Relaxed structures: CoSb2Te4

In a sheet of CoSb2Te4, every Te atom was replaced by S or Se. Each began in the structure of CoSb2Te4, and the atoms and the in-plane lattice relaxed within its symmetry.

A sheet of CoSb2Te4, spin-polarized, relaxed in PBE (GPAW):
7
Lattice="4.108 0 0 -2.054 3.5577 0 0 0 23.6019" pbc="T T F"
Te 0 0 6.582
Sb 2.054 1.186 8.35
Te 0 2.372 10.541
Co 0 0 11.801
Te 2.054 1.186 13.061
Sb 0 2.372 15.252
Te 0 0 17.02

A sheet of CoSb2S4, spin-polarized, relaxed in PBE (GPAW):
7
Lattice="3.741 0 0 -1.8705 3.2398 0 0 0 22.1261" pbc="T T F"
S 0 0 6.557
Sb 1.871 1.08 8.066
S 0 2.16 9.977
Co 0 0 11.063
S 1.871 1.08 12.149
Sb 0 2.16 14.061
S 0 0 15.569

A sheet of CoSb2Se4, spin-polarized, relaxed in PBE (GPAW):
7
Lattice="3.893 0 0 -1.9465 3.3714 0 0 0 22.6292" pbc="T T F"
Se 0 0 6.507
Sb 1.946 1.124 8.118
Se 0 2.248 10.16
Co 0 0 11.315
Se 1.946 1.124 12.469
Sb 0 2.248 14.511
Se 0 0 16.122
